Relaxed structures: RuCo2CuAl4

Biaxial strain was applied to RuCo2CuAl4 in the (001) plane. Positive strain is tensile. The atoms and the rest of the lattice relaxed, so that the only stress is the imposed one.

RuCo2CuAl4 (I4/mmm), relaxed in PBEsol (VASP):
{"group": "I4/mmm", "cell": {"a": 3.94, "c": 12.531}, "sites": [["Al", "8g", 0, 0.5, 0.1338], ["Co", "4e", 0, 0, 0.2444], ["Cu", "2b", 0, 0, 0.5], ["Ru", "2a", 0, 0, 0]]}

RuCo2CuAl4 (I4/mmm), -1.5% biaxial strain in the (001) plane, relaxed in r2SCAN (VASP):
{"group": "I4/mmm", "cell": {"a": 3.886, "c": 12.723}, "sites": [["Al", "8g", 0, 0.5, 0.1343], ["Co", "4e", 0, 0, 0.2447], ["Cu", "2b", 0, 0, 0.5], ["Ru", "2a", 0, 0, 0]]}

RuCo2CuAl4 (I4/mmm), -1.5% biaxial strain in the (001) plane, relaxed in PBEsol (VASP):
{"group": "I4/mmm", "cell": {"a": 3.88, "c": 12.766}, "sites": [["Al", "8g", 0, 0.5, 0.1342], ["Co", "4e", 0, 0, 0.2447], ["Cu", "2b", 0, 0, 0.5], ["Ru", "2a", 0, 0, 0]]}

RuCo2CuAl4 (I4/mmm), -0.75% biaxial strain in the (001) plane, relaxed in r2SCAN (VASP):
{"group": "I4/mmm", "cell": {"a": 3.916, "c": 12.62}, "sites": [["Al", "8g", 0, 0.5, 0.1341], ["Co", "4e", 0, 0, 0.2446], ["Cu", "2b", 0, 0, 0.5], ["Ru", "2a", 0, 0, 0]]}

RuCo2CuAl4 (I4/mmm), -0.75% biaxial strain in the (001) plane, relaxed in PBEsol (VASP):
{"group": "I4/mmm", "cell": {"a": 3.91, "c": 12.649}, "sites": [["Al", "8g", 0, 0.5, 0.134], ["Co", "4e", 0, 0, 0.2445], ["Cu", "2b", 0, 0, 0.5], ["Ru", "2a", 0, 0, 0]]}

RuCo2CuAl4 (I4/mmm), +0.75% biaxial strain in the (001) plane, relaxed in r2SCAN (VASP):
{"group": "I4/mmm", "cell": {"a": 3.975, "c": 12.392}, "sites": [["Al", "8g", 0, 0.5, 0.1335], ["Co", "4e", 0, 0, 0.2446], ["Cu", "2b", 0, 0, 0.5], ["Ru", "2a", 0, 0, 0]]}

RuCo2CuAl4 (I4/mmm), +0.75% biaxial strain in the (001) plane, relaxed in PBEsol (VASP):
{"group": "I4/mmm", "cell": {"a": 3.969, "c": 12.411}, "sites": [["Al", "8g", 0, 0.5, 0.1335], ["Co", "4e", 0, 0, 0.2445], ["Cu", "2b", 0, 0, 0.5], ["Ru", "2a", 0, 0, 0]]}

RuCo2CuAl4 (I4/mmm), +1.5% biaxial strain in the (001) plane, relaxed in r2SCAN (VASP):
{"group": "I4/mmm", "cell": {"a": 4.004, "c": 12.269}, "sites": [["Al", "8g", 0, 0.5, 0.1332], ["Co", "4e", 0, 0, 0.2448], ["Cu", "2b", 0, 0, 0.5], ["Ru", "2a", 0, 0, 0]]}

RuCo2CuAl4 (I4/mmm), +1.5% biaxial strain in the (001) plane, relaxed in PBEsol (VASP):
{"group": "I4/mmm", "cell": {"a": 3.999, "c": 12.282}, "sites": [["Al", "8g", 0, 0.5, 0.1332], ["Co", "4e", 0, 0, 0.2446], ["Cu", "2b", 0, 0, 0.5], ["Ru", "2a", 0, 0, 0]]}

RuCo2CuAl4 (I4/mmm), +1.5% biaxial strain in the (001) plane, other dimensions held, relaxed in r2SCAN (VASP):
{"group": "I4/mmm", "cell": {"a": 4.004, "c": 12.511}, "sites": [["Al", "8g", 0, 0.5, 0.1336], ["Co", "4e", 0, 0, 0.2443], ["Cu", "2b", 0, 0, 0.5], ["Ru", "2a", 0, 0, 0]]}

RuCo2CuAl4 (I4/mmm), +1.5% biaxial strain in the (001) plane, other dimensions held, relaxed in PBEsol (VASP):
{"group": "I4/mmm", "cell": {"a": 3.999, "c": 12.531}, "sites": [["Al", "8g", 0, 0.5, 0.1336], ["Co", "4e", 0, 0, 0.2441], ["Cu", "2b", 0, 0, 0.5], ["Ru", "2a", 0, 0, 0]]}
